Computed properties of CoNi2Cu3Sn2 (Pm)

The starting structure is that of Cu3Sn (Pmmn), with 1/3 of the Cu replaced by Ni and 1/6 of the Cu replaced by Co in one ordered arrangement.

PBEsol: plane-wave DFT (VASP), gave the structure
MACE-MPA-0: machine-learned potential, relaxed for itself

Computing times, on virtual CPUs of a shared server
Method | k-points | One run
PBEsol (VASP) | 8×9×7 | 2.4 min on 4 CPUs
r2SCAN (VASP) | 8×9×7 | 2.4 min on 16 CPUs
MACE-MPA-0 | n/a | under 1 s on 1 CPU
One run is the wall time to compute the 8-atom cell from scratch, at fixed geometry with those k-points, plus any analysis of its bands, orbitals and charges, which differs between methods.

The density of states is a broadened average over interpolated bands, and can be 20% or more from the value at the Fermi level itself. The properties listed below are for a state with no moment on Co or Ni. The k-mesh alone can make changes of about 3% in the density of states, so its trend here is hardly resolved.

The crystal is monoclinic (Pm). Its primitive cell in extended XYZ format, in Å:
8
Lattice="4.6992 0 0.0005 0 4.2393 0 -0.0664 0 5.2071" pbc="T T T"
Co 3.075 2.12 5.161
Ni 3.969 0 1.289
Ni 1.492 0 2.643
Cu 0.667 2.12 1.3
Cu 3.955 0 3.909
Cu 0.667 2.12 3.915
Sn 3.054 2.12 2.556
Sn 1.652 0 0.058

Method | Formation energy (eV/atom) | Volume per atom (Å³) | Bulk modulus (GPa) | Density of states at E_F (states/eV per atom)
PBEsol | −0.055 | 12.97 | n/a | 0.60
MACE-MPA-0 | −0.022 | 13.47 | 138 | n/a

It has no band gap in PBEsol, and the states at the Fermi level are mainly Co d and Ni d.

At 0 K, MACE-MPA-0 finds no imaginary vibration in a supercell of 64 atoms.